Crystal record: Ta3SiGe5 (C2)

This crystal was derived from TaSi2 (P6222) by replacing 83.3% of the Si by Ge in an ordered pattern.

Structure relaxed by PBEsol in the program VASP. Relaxed separately: the machine-learned potential MACE-MPA-0.

Computing times, on virtual CPUs of a shared server
Method | k-points | One run
PBEsol (VASP) | 7×7×5 | 3.8 min on 2 CPUs
r2SCAN (VASP) | 7×7×5 | 4.6 min on 2 CPUs
MACE-MPA-0 | n/a | under 1 s on 1 CPU
One run is the wall time to compute the 9-atom cell from scratch, at fixed geometry with those k-points, plus any analysis of its bands, orbitals and charges, which differs between methods.

The density of states is a broadened average over interpolated bands, and can be 20% or more from the value at the Fermi level itself.

The crystal is monoclinic (C2). Its primitive cell in extended XYZ format, in Å:
9
Lattice="4.9128 -0.0018 -0.0016 -2.458 4.2573 0.0033 -0.0022 0.0039 6.7029" pbc="T T T"
Ge 2.451 2.863 3.362
Ge -1.242 3.582 5.611
Ge 1.255 3.563 1.119
Ge 0.02 1.396 3.329
Ge 3.702 0.696 5.575
Si 1.189 0.687 1.117
Ta 3.679 2.125 1.117
Ta 1.226 2.116 5.609
Ta 2.443 0.009 3.328

Formation energy (eV/atom): PBEsol gives −0.347, MACE-MPA-0 gives −0.260
Volume per atom (Å³): PBEsol gives 15.57, MACE-MPA-0 gives 15.86
Bulk modulus (GPa): MACE-MPA-0 gives 194
Density of states within 0.4 eV of E_F (states/eV per atom): PBEsol gives 0.32

It has no band gap in PBEsol, and the states at the Fermi level are mainly Ta d.

At 0 K, MACE-MPA-0 finds no imaginary vibration in a supercell of 72 atoms. Its PBEsol energy of mixing from TaSi2 and TaGe2 in the P6222 structure is +11 meV/atom.